Relaxed structures: Sr2TeBr2

In Sr2TeBr2, a fraction x of the Sr atoms was replaced by Ba. Every composition used one cell of 10 atoms with 4 of these sites, and the atoms and the lattice relaxed.

Sr2TeBr2 (C2/m), relaxed in r2SCAN+D3(BJ) (our DFT code):
{"group": "C2/m", "cell": {"a": 8.03, "b": 4.637, "c": 10.282, "beta": 105.08}, "sites": [["Br", "4i", 0.2172, 0, 0.6515], ["Sr", "4i", 0.1006, 0.5, 0.8019], ["Te", "2a", 0, 0, 0]]}

Sr2TeBr2 (C2/m), relaxed in rVV10 (our DFT code):
{"group": "C2/m", "cell": {"a": 8.074, "b": 4.663, "c": 10.175, "beta": 105.33}, "sites": [["Br", "4i", 0.2148, 0, 0.6444], ["Sr", "4i", 0.0994, 0.5, 0.7981], ["Te", "2a", 0, 0, 0]]}

Sr2TeBr2 (C2/m), relaxed in PBEsol+D3(BJ) (GPAW):
{"group": "C2/m", "cell": {"a": 7.872, "b": 4.547, "c": 9.878, "beta": 105.38}, "sites": [["Br", "4i", 0.2141, 0, 0.6421], ["Sr", "4i", 0.0991, 0.5, 0.7971], ["Te", "2a", 0, 0, 0]]}

Sr2TeBr2 (started in C2/m), relaxed in HSE06+D3(BJ) (our DFT code):
{"group": "R-3m", "cell": {"a": 4.586, "c": 28.942}, "sites": [["Br", "6c", 0, 0, 0.215], ["Sr", "6c", 0, 0, 0.4006], ["Te", "3a", 0, 0, 0]]}

Sr2TeBr2 (C2/m), relaxed in PBEsol+D3 (SIESTA):
{"group": "C2/m", "cell": {"a": 7.945, "b": 4.589, "c": 9.645, "beta": 105.94}, "sites": [["Br", "4i", 0.2122, 0, 0.6368], ["Sr", "4i", 0.0975, 0.5, 0.7927], ["Te", "2a", 0, 0, 0]]}

BaSr3Te2Br4 (Pm), relaxed in rVV10 (our DFT code):
{"group": "Pm", "cell": {"a": 8.217, "b": 4.735, "c": 10.166, "beta": 105.81}, "sites": [["Ba", "1b", 0.093, 0.5, 0.7827], ["Br", "1a", 0.2365, 0, 0.6329], ["Br", "1a", 0.7889, 0, 0.3587], ["Br", "1b", 0.2822, 0.5, 0.3503], ["Br", "1b", 0.6899, 0.5, 0.645], ["Sr", "1a", 0.4026, 0, 0.2063], ["Sr", "1a", 0.6026, 0, 0.8089], ["Sr", "1b", 0.9013, 0.5, 0.2038], ["Te", "1a", 0.0008, 0, 0.0043], ["Te", "1b", 0.5023, 0.5, 0.0071]]}

BaSr3Te2Br4 (Pm), relaxed in HSE06+D3(BJ) (our DFT code):
{"group": "Pm", "cell": {"a": 8.087, "b": 4.657, "c": 10.003, "beta": 105.83}, "sites": [["Ba", "1b", 0.0929, 0.5, 0.7827], ["Br", "1a", 0.237, 0, 0.634], ["Br", "1a", 0.7886, 0, 0.3576], ["Br", "1b", 0.2816, 0.5, 0.3492], ["Br", "1b", 0.6902, 0.5, 0.646], ["Sr", "1a", 0.4027, 0, 0.2062], ["Sr", "1a", 0.6031, 0, 0.8099], ["Sr", "1b", 0.901, 0.5, 0.2031], ["Te", "1a", 0.0012, 0, 0.0042], ["Te", "1b", 0.5018, 0.5, 0.007]]}

BaSrTeBr2 (P2/m), relaxed in rVV10 (our DFT code):
{"group": "P2/m", "cell": {"a": 8.368, "b": 4.79, "c": 10.211, "beta": 106.92}, "sites": [["Ba", "2m", 0.41, 0, 0.2189], ["Br", "2m", 0.1904, 0, 0.6508], ["Br", "2n", 0.2719, 0.5, 0.3709], ["Sr", "2n", 0.0984, 0.5, 0.8046], ["Te", "1a", 0, 0, 0], ["Te", "1e", 0.5, 0.5, 0]]}

BaSrTeBr2 (P2/m), relaxed in PBEsol+D3(BJ) (GPAW):
{"group": "P2/m", "cell": {"a": 8.174, "b": 4.673, "c": 9.925, "beta": 107.11}, "sites": [["Ba", "2m", 0.4109, 0, 0.2206], ["Br", "2m", 0.1887, 0, 0.65], ["Br", "2n", 0.2718, 0.5, 0.3733], ["Sr", "2n", 0.0984, 0.5, 0.805], ["Te", "1a", 0, 0, 0], ["Te", "1e", 0.5, 0.5, 0]]}

BaSrTeBr2 (P2/m), relaxed in HSE06+D3(BJ) (our DFT code):
{"group": "P2/m", "cell": {"a": 8.235, "b": 4.713, "c": 10.051, "beta": 106.87}, "sites": [["Ba", "2m", 0.4095, 0, 0.2182], ["Br", "2m", 0.1914, 0, 0.6521], ["Br", "2n", 0.2711, 0.5, 0.3693], ["Sr", "2n", 0.0989, 0.5, 0.8053], ["Te", "1a", 0, 0, 0], ["Te", "1e", 0.5, 0.5, 0]]}

BaSrTeBr2 (P2/m), relaxed in PBEsol+D3 (SIESTA):
{"group": "P2/m", "cell": {"a": 8.207, "b": 4.704, "c": 9.698, "beta": 107.22}, "sites": [["Ba", "2m", 0.41, 0, 0.2232], ["Br", "2m", 0.1909, 0, 0.6452], ["Br", "2n", 0.2739, 0.5, 0.3791], ["Sr", "2n", 0.098, 0.5, 0.8], ["Te", "1a", 0, 0, 0], ["Te", "1e", 0.5, 0.5, 0]]}

Ba3SrTe2Br4 (Pm), relaxed in rVV10 (our DFT code):
{"group": "Pm", "cell": {"a": 8.487, "b": 4.89, "c": 10.144, "beta": 106.36}, "sites": [["Ba", "1a", 0.5957, 0, 0.7904], ["Ba", "1b", 0.0988, 0.5, 0.7951], ["Ba", "1b", 0.91, 0.5, 0.2253], ["Br", "1a", 0.2047, 0, 0.6264], ["Br", "1a", 0.7628, 0, 0.3625], ["Br", "1b", 0.3082, 0.5, 0.352], ["Br", "1b", 0.7153, 0.5, 0.6375], ["Sr", "1a", 0.3993, 0, 0.1979], ["Te", "1a", 0.0029, 0, 0.0082], ["Te", "1b", 0.5022, 0.5, 0.0046]]}

Ba3SrTe2Br4 (Pm), relaxed in HSE06+D3(BJ) (our DFT code):
{"group": "Pm", "cell": {"a": 8.357, "b": 4.814, "c": 9.991, "beta": 106.34}, "sites": [["Ba", "1a", 0.5959, 0, 0.7909], ["Ba", "1b", 0.0993, 0.5, 0.7961], ["Ba", "1b", 0.9097, 0.5, 0.2246], ["Br", "1a", 0.2055, 0, 0.6285], ["Br", "1a", 0.7624, 0, 0.3606], ["Br", "1b", 0.3073, 0.5, 0.3503], ["Br", "1b", 0.716, 0.5, 0.6392], ["Sr", "1a", 0.3988, 0, 0.197], ["Te", "1a", 0.0026, 0, 0.0081], ["Te", "1b", 0.5025, 0.5, 0.0046]]}

Ba2TeBr2 (R-3m), relaxed in r2SCAN+D3(BJ) (our DFT code) (doubtful):
{"group": "R-3m", "cell": {"a": 4.953, "c": 29.808}, "sites": [["Ba", "6c", 0, 0, 0.402], ["Br", "6c", 0, 0, 0.2148], ["Te", "3a", 0, 0, 0]]}

Ba2TeBr2 (started in R-3m), relaxed in rVV10 (our DFT code):
{"group": "C2/m", "cell": {"a": 8.613, "b": 4.975, "c": 10.152, "beta": 106.4}, "sites": [["Ba", "4i", 0.0964, 0.5, 0.789], ["Br", "4i", 0.2119, 0, 0.6354], ["Te", "2a", 0, 0, 0]]}

Ba2TeBr2 (started in R-3m), relaxed in PBEsol+D3(BJ) (GPAW):
{"group": "C2/m", "cell": {"a": 8.42, "b": 4.865, "c": 9.882, "beta": 106.46}, "sites": [["Ba", "4i", 0.0964, 0.5, 0.7889], ["Br", "4i", 0.2118, 0, 0.635], ["Te", "2a", 0, 0, 0]]}

Ba2TeBr2 (started in R-3m), relaxed in HSE06+D3(BJ) (our DFT code):
{"group": "C2/m", "cell": {"a": 8.486, "b": 4.901, "c": 10.002, "beta": 106.4}, "sites": [["Ba", "4i", 0.0967, 0.5, 0.7899], ["Br", "4i", 0.2127, 0, 0.6377], ["Te", "2a", 0, 0, 0]]}
